Relaxed structures: Cu

In pure Cu, every Cu atom was replaced by Co, Ni, Ag or Au. Each began in the structure of Cu, and the atoms and the lattice relaxed within its symmetry.

Cu (Fm-3m), relaxed in revPBE (VASP):
{"group": "Fm-3m", "cell": {"a": 3.666}, "sites": [["Cu", "4a", 0, 0, 0]]}

Au (Fm-3m), relaxed in revPBE (VASP):
{"group": "Fm-3m", "cell": {"a": 4.184}, "sites": [["Au", "4a", 0, 0, 0]]}
